Computed properties of CdZn3S2Se2 (Amm2)

The starting structure is that of CdZn3Se4 (Amm2), with 1/2 of the Se replaced by S in one ordered arrangement.

The geometry is from HSE06 (our DFT code, 420 eV cutoff) under symmetry constraints. Single-point runs followed with the hybrid DD-r2SCANH+SOC (our DFT code). Values from r2SCAN (our DFT code) follow a separate relaxation.

Computing times, on virtual CPUs of a shared AMD EPYC server
Method | k-points | One run
HSE06 (our DFT code) | 6×4×4 | 1.9 min on 2 CPUs
r2SCAN (our DFT code) | 6×4×4 | 63 s on 1 CPU
r2SCAN+D3(BJ) (GPAW) | 6×4×4 | not given
DD-r2SCANH+SOC (our DFT code) | 4×2×2 | 5.2 min on 2 CPUs
One run is the wall time to compute the 8-atom cell from scratch, at fixed geometry with those k-points, plus any analysis of its bands, orbitals and charges, which differs between methods. One run of DD-r2SCANH+SOC (our DFT code) leaves out the run for its permittivity.

The formation energy's elemental references include the S8 molecule. DD-r2SCANH is a dielectric-dependent global hybrid on r2SCAN, whose share of exact exchange is 1/ε∞. By the cell's electronic permittivity in r2SCAN, 1/ε∞ is 16.8%.

data_CdZn3S2Se2
_symmetry_space_group_name_H-M 'Amm2'
_symmetry_Int_Tables_number 38
_cell_length_a 4.016
_cell_length_b 8.011
_cell_length_c 11.381
_cell_angle_alpha 90
_cell_angle_beta 90
_cell_angle_gamma 90
loop_
_atom_site_label
_atom_site_fract_x
_atom_site_fract_y
_atom_site_fract_z
S1 0.5 0 0.3628
S2 0.5 0 0.8754
Zn1 0 0 0.9937
Zn2 0.5 0.2516 0.2559
Se1 0 0.2397 0.1308
Cd1 0 0 0.4946

Property | Method and value
Band gap (eV) | HSE06 gives 2.27, r2SCAN gives 1.76, DD-r2SCANH+SOC gives 2.68
Formation energy (eV/atom) | HSE06 gives −0.858, r2SCAN gives −0.858
Volume per atom (Å³) | HSE06 gives 22.88, r2SCAN gives 22.53
Harmonic-mean electron mass (m_e) | r2SCAN gives 0.151
Harmonic-mean hole mass (m_e) | r2SCAN gives 0.38

In HSE06 the gap is direct. All-electron WC in the program FLEUR disagrees on the band gap, giving 1.04 eV. vdW-DF3-opt1 typically makes a semiconductor's gap 1.2 eV too narrow. VdW-DF3-opt1 in the program Quantum ESPRESSO disagrees on the band gap, giving 1.08 eV.

At 0 K, HSE06 finds no imaginary vibration at the zone centre.